Relaxed structures: RuIr2Co

Films of RuIr2Co with (100) faces were cut to different thicknesses. Each has the bulk's composition, and bare surfaces. Indices refer to the conventional cell of the ordered crystal (I4/mmm). On the tetragonal axes of the simpler crystal in which Co and Ru aren't told apart, (100) is of the type {110}. The in-plane lattice was held at the bulk's, and all atoms relaxed.

The (100) surface of RuIr2Co (I4/mmm), 3.7 Å film, spin-polarized, relaxed in PBEsol:
8
Lattice="3.7251 0 0 0 7.4626 0 0 0 14.8629" pbc="T T F"
Ru 1.863 0 6.535
Ir 0 1.895 6.581
Ir 0 5.568 6.581
Co 1.863 3.731 6.715
Co 0 0 8.148
Ir 1.863 1.836 8.282
Ru 0 3.731 8.327
Ir 1.863 5.626 8.282

The (100) surface of RuIr2Co (I4/mmm), 5.6 Å film, spin-polarized, relaxed in PBEsol (doubtful):
12
Lattice="3.7251 0 0 0 7.4626 0 0 0 16.7259" pbc="T T F"
Ru 1.863 0 6.564
Ir 0 1.855 6.558
Co 1.863 3.731 6.621
Ir 0 5.607 6.558
Co 0 0 8.363
Ir 1.863 1.858 8.363
Ru 0 3.731 8.363
Ir 1.863 5.605 8.363
Co 1.863 3.731 10.105
Ru 1.863 0 10.162
Ir 0 1.855 10.168
Ir 0 5.607 10.168

The (100) surface of RuIr2Co (I4/mmm), 7.5 Å film, spin-polarized, relaxed in PBEsol (doubtful):
16
Lattice="3.7251 0 0 0 7.4626 0 0 0 18.5888" pbc="T T F"
Ru 1.863 0 6.573
Ir 0 1.838 6.552
Co 1.863 3.731 6.615
Ir 0 5.625 6.552
Co 0 0 8.316
Ir 1.863 1.838 8.348
Ru 0 3.731 8.286
Ir 1.863 5.625 8.348
Ir 0 1.893 10.241
Ir 0 5.569 10.241
Ru 1.863 0 10.302
Co 1.863 3.731 10.273
Co 0 0 11.974
Ir 1.863 1.893 12.036
Ru 0 3.731 12.015
Ir 1.863 5.569 12.036
